Computed properties of SrHfH6 (C2/m)

The starting structure is that of LaH3 (I4/mmm), with La replaced by equal parts of Sr and Hf in one ordered arrangement.

Structure relaxed by LDA in the program GPAW. Relaxed separately: the machine-learned potential PET-MAD-S 1.6.

Computing times, on virtual CPUs of a shared server
Method | k-points | One run
LDA (GPAW) | 14×14×7 | 4.6 min on 2 CPUs
PET-MAD-S 1.6 | n/a | under 1 s on 1 CPU
One run is the wall time to compute the 8-atom cell from scratch, at fixed geometry with those k-points, plus any analysis of its bands, orbitals and charges, which differs between methods.

A machine-learned potential finds that this structure, once disturbed, distorts and gains at least 47 meV per atom.

{"space_group": "C2/m (No. 12)", "abc_angstrom": [6.652, 3.294, 6.778], "angles": [90, 117.99, 90], "sites": [["H", "4i", 0.153, 0, 0.3976], ["H", "4i", 0.4025, 0, 0.1744], ["H", "4i", 0.1725, 0, 0.699], ["Sr", "2a", 0, 0, 0], ["Hf", "2d", 0, 0.5, 0.5]]}

Method | Formation energy (eV/atom) | Volume per atom (Å³)
LDA | −0.509 | 8.20
PET-MAD-S 1.6 | −0.339 | 9.00

It has no band gap in LDA.

At 0 K, PET-MAD-S 1.6 finds it unstable against strain.